Relaxed structures: SrCa3O4

Biaxial strain was applied to SrCa3O4 in the (001) plane. Positive strain is tensile. The atoms and the rest of the lattice relaxed, so that the only stress is the imposed one.

SrCa3O4 (Pm-3m), relaxed in PBEsol+D3(BJ) (our DFT code):
{"group": "Pm-3m", "cell": {"a": 4.826}, "sites": [["Ca", "3c", 0, 0.5, 0.5], ["O", "1b", 0.5, 0.5, 0.5], ["O", "3d", 0, 0, 0.5], ["Sr", "1a", 0, 0, 0]]}

SrCa3O4 (Pm-3m), relaxed in r2SCAN+D3(BJ)-ATM (our DFT code):
{"group": "Pm-3m", "cell": {"a": 4.886}, "sites": [["Ca", "3c", 0, 0.5, 0.5], ["O", "1b", 0.5, 0.5, 0.5], ["O", "3d", 0, 0, 0.5], ["Sr", "1a", 0, 0, 0]]}

SrCa3O4 (Pm-3m), relaxed in vdW-DF-C09 (SIESTA):
{"group": "Pm-3m", "cell": {"a": 4.881}, "sites": [["Ca", "3c", 0, 0.5, 0.5], ["O", "1b", 0.5, 0.5, 0.5], ["O", "3d", 0, 0, 0.5], ["Sr", "1a", 0, 0, 0]]}

SrCa3O4 (Pm-3m), +1% biaxial strain in the (001) plane, relaxed in r2SCAN (our DFT code):
{"group": "P4/mmm", "cell": {"a": 4.95, "c": 4.876}, "sites": [["Ca", "1c", 0.5, 0.5, 0], ["Ca", "2e", 0, 0.5, 0.5], ["O", "1b", 0, 0, 0.5], ["O", "1d", 0.5, 0.5, 0.5], ["O", "2f", 0, 0.5, 0], ["Sr", "1a", 0, 0, 0]]}

SrCa3O4 (Pm-3m), +1% biaxial strain in the (001) plane, relaxed in PBEsol (VASP):
{"group": "P4/mmm", "cell": {"a": 4.93, "c": 4.857}, "sites": [["Ca", "1c", 0.5, 0.5, 0], ["Ca", "2e", 0, 0.5, 0.5], ["O", "1b", 0, 0, 0.5], ["O", "1d", 0.5, 0.5, 0.5], ["O", "2f", 0, 0.5, 0], ["Sr", "1a", 0, 0, 0]]}

SrCa3O4 (Pm-3m), +1% biaxial strain in the (001) plane, relaxed in PBEsol+D3(BJ) (our DFT code):
{"group": "P4/mmm", "cell": {"a": 4.874, "c": 4.804}, "sites": [["Ca", "1c", 0.5, 0.5, 0], ["Ca", "2e", 0, 0.5, 0.5], ["O", "1b", 0, 0, 0.5], ["O", "1d", 0.5, 0.5, 0.5], ["O", "2f", 0, 0.5, 0], ["Sr", "1a", 0, 0, 0]]}

SrCa3O4 (Pm-3m), +1% biaxial strain in the (001) plane, relaxed in r2SCAN+D3(BJ)-ATM (our DFT code):
{"group": "P4/mmm", "cell": {"a": 4.935, "c": 4.862}, "sites": [["Ca", "1c", 0.5, 0.5, 0], ["Ca", "2e", 0, 0.5, 0.5], ["O", "1b", 0, 0, 0.5], ["O", "1d", 0.5, 0.5, 0.5], ["O", "2f", 0, 0.5, 0], ["Sr", "1a", 0, 0, 0]]}

SrCa3O4 (Pm-3m), +1% biaxial strain in the (001) plane, relaxed in vdW-DF-C09 (SIESTA):
{"group": "P4/mmm", "cell": {"a": 4.93, "c": 4.859}, "sites": [["Ca", "1c", 0.5, 0.5, 0], ["Ca", "2e", 0, 0.5, 0.5], ["O", "1b", 0, 0, 0.5], ["O", "1d", 0.5, 0.5, 0.5], ["O", "2f", 0, 0.5, 0], ["Sr", "1a", 0, 0, 0]]}

SrCa3O4 (Pm-3m), +2% biaxial strain in the (001) plane, relaxed in r2SCAN (our DFT code):
{"group": "P4/mmm", "cell": {"a": 4.999, "c": 4.852}, "sites": [["Ca", "1c", 0.5, 0.5, 0], ["Ca", "2e", 0, 0.5, 0.5], ["O", "1b", 0, 0, 0.5], ["O", "1d", 0.5, 0.5, 0.5], ["O", "2f", 0, 0.5, 0], ["Sr", "1a", 0, 0, 0]]}

SrCa3O4 (Pm-3m), +2% biaxial strain in the (001) plane, relaxed in PBEsol (VASP):
{"group": "P4/mmm", "cell": {"a": 4.979, "c": 4.833}, "sites": [["Ca", "1c", 0.5, 0.5, 0], ["Ca", "2e", 0, 0.5, 0.5], ["O", "1b", 0, 0, 0.5], ["O", "1d", 0.5, 0.5, 0.5], ["O", "2f", 0, 0.5, 0], ["Sr", "1a", 0, 0, 0]]}

SrCa3O4 (Pm-3m), +2% biaxial strain in the (001) plane, relaxed in PBEsol+D3(BJ) (our DFT code):
{"group": "P4/mmm", "cell": {"a": 4.923, "c": 4.783}, "sites": [["Ca", "1c", 0.5, 0.5, 0], ["Ca", "2e", 0, 0.5, 0.5], ["O", "1b", 0, 0, 0.5], ["O", "1d", 0.5, 0.5, 0.5], ["O", "2f", 0, 0.5, 0], ["Sr", "1a", 0, 0, 0]]}

SrCa3O4 (Pm-3m), +2% biaxial strain in the (001) plane, relaxed in r2SCAN+D3(BJ)-ATM (our DFT code):
{"group": "P4/mmm", "cell": {"a": 4.983, "c": 4.839}, "sites": [["Ca", "1c", 0.5, 0.5, 0], ["Ca", "2e", 0, 0.5, 0.5], ["O", "1b", 0, 0, 0.5], ["O", "1d", 0.5, 0.5, 0.5], ["O", "2f", 0, 0.5, 0], ["Sr", "1a", 0, 0, 0]]}

SrCa3O4 (Pm-3m), +2% biaxial strain in the (001) plane, relaxed in vdW-DF-C09 (SIESTA):
{"group": "P4/mmm", "cell": {"a": 4.979, "c": 4.838}, "sites": [["Ca", "1c", 0.5, 0.5, 0], ["Ca", "2e", 0, 0.5, 0.5], ["O", "1b", 0, 0, 0.5], ["O", "1d", 0.5, 0.5, 0.5], ["O", "2f", 0, 0.5, 0], ["Sr", "1a", 0, 0, 0]]}

SrCa3O4 (Pm-3m), +3% biaxial strain in the (001) plane, relaxed in r2SCAN (our DFT code):
{"group": "P4/mmm", "cell": {"a": 5.048, "c": 4.829}, "sites": [["Ca", "1c", 0.5, 0.5, 0], ["Ca", "2e", 0, 0.5, 0.5], ["O", "1b", 0, 0, 0.5], ["O", "1d", 0.5, 0.5, 0.5], ["O", "2f", 0, 0.5, 0], ["Sr", "1a", 0, 0, 0]]}

SrCa3O4 (Pm-3m), +3% biaxial strain in the (001) plane, relaxed in PBEsol (VASP):
{"group": "P4/mmm", "cell": {"a": 5.028, "c": 4.811}, "sites": [["Ca", "1c", 0.5, 0.5, 0], ["Ca", "2e", 0, 0.5, 0.5], ["O", "1b", 0, 0, 0.5], ["O", "1d", 0.5, 0.5, 0.5], ["O", "2f", 0, 0.5, 0], ["Sr", "1a", 0, 0, 0]]}

SrCa3O4 (Pm-3m), +3% biaxial strain in the (001) plane, relaxed in PBEsol+D3(BJ) (our DFT code):
{"group": "P4/mmm", "cell": {"a": 4.971, "c": 4.763}, "sites": [["Ca", "1c", 0.5, 0.5, 0], ["Ca", "2e", 0, 0.5, 0.5], ["O", "1b", 0, 0, 0.5], ["O", "1d", 0.5, 0.5, 0.5], ["O", "2f", 0, 0.5, 0], ["Sr", "1a", 0, 0, 0]]}

SrCa3O4 (Pm-3m), +3% biaxial strain in the (001) plane, relaxed in r2SCAN+D3(BJ)-ATM (our DFT code):
{"group": "P4/mmm", "cell": {"a": 5.032, "c": 4.817}, "sites": [["Ca", "1c", 0.5, 0.5, 0], ["Ca", "2e", 0, 0.5, 0.5], ["O", "1b", 0, 0, 0.5], ["O", "1d", 0.5, 0.5, 0.5], ["O", "2f", 0, 0.5, 0], ["Sr", "1a", 0, 0, 0]]}

SrCa3O4 (Pm-3m), +3% biaxial strain in the (001) plane, relaxed in vdW-DF-C09 (SIESTA):
{"group": "P4/mmm", "cell": {"a": 5.028, "c": 4.818}, "sites": [["Ca", "1c", 0.5, 0.5, 0], ["Ca", "2e", 0, 0.5, 0.5], ["O", "1b", 0, 0, 0.5], ["O", "1d", 0.5, 0.5, 0.5], ["O", "2f", 0, 0.5, 0], ["Sr", "1a", 0, 0, 0]]}

SrCa3O4 (Pm-3m), +3% biaxial strain in the (001) plane, other dimensions held, relaxed in r2SCAN (our DFT code):
{"group": "P4/mmm", "cell": {"a": 5.048, "c": 4.901}, "sites": [["Ca", "1c", 0.5, 0.5, 0], ["Ca", "2e", 0, 0.5, 0.5], ["O", "1b", 0, 0, 0.5], ["O", "1d", 0.5, 0.5, 0.5], ["O", "2f", 0, 0.5, 0], ["Sr", "1a", 0, 0, 0]]}

SrCa3O4 (Pm-3m), +3% biaxial strain in the (001) plane, other dimensions held, relaxed in PBEsol (VASP):
{"group": "P4/mmm", "cell": {"a": 5.028, "c": 4.881}, "sites": [["Ca", "1c", 0.5, 0.5, 0], ["Ca", "2e", 0, 0.5, 0.5], ["O", "1b", 0, 0, 0.5], ["O", "1d", 0.5, 0.5, 0.5], ["O", "2f", 0, 0.5, 0], ["Sr", "1a", 0, 0, 0]]}

SrCa3O4 (Pm-3m), +3% biaxial strain in the (001) plane, other dimensions held, relaxed in PBEsol+D3(BJ) (our DFT code):
{"group": "P4/mmm", "cell": {"a": 4.971, "c": 4.826}, "sites": [["Ca", "1c", 0.5, 0.5, 0], ["Ca", "2e", 0, 0.5, 0.5], ["O", "1b", 0, 0, 0.5], ["O", "1d", 0.5, 0.5, 0.5], ["O", "2f", 0, 0.5, 0], ["Sr", "1a", 0, 0, 0]]}

SrCa3O4 (Pm-3m), +3% biaxial strain in the (001) plane, other dimensions held, relaxed in r2SCAN+D3(BJ)-ATM (our DFT code):
{"group": "P4/mmm", "cell": {"a": 5.032, "c": 4.886}, "sites": [["Ca", "1c", 0.5, 0.5, 0], ["Ca", "2e", 0, 0.5, 0.5], ["O", "1b", 0, 0, 0.5], ["O", "1d", 0.5, 0.5, 0.5], ["O", "2f", 0, 0.5, 0], ["Sr", "1a", 0, 0, 0]]}

SrCa3O4 (Pm-3m), +3% biaxial strain in the (001) plane, other dimensions held, relaxed in vdW-DF-C09 (SIESTA):
{"group": "P4/mmm", "cell": {"a": 5.028, "c": 4.882}, "sites": [["Ca", "1c", 0.5, 0.5, 0], ["Ca", "2e", 0, 0.5, 0.5], ["O", "1b", 0, 0, 0.5], ["O", "1d", 0.5, 0.5, 0.5], ["O", "2f", 0, 0.5, 0], ["Sr", "1a", 0, 0, 0]]}
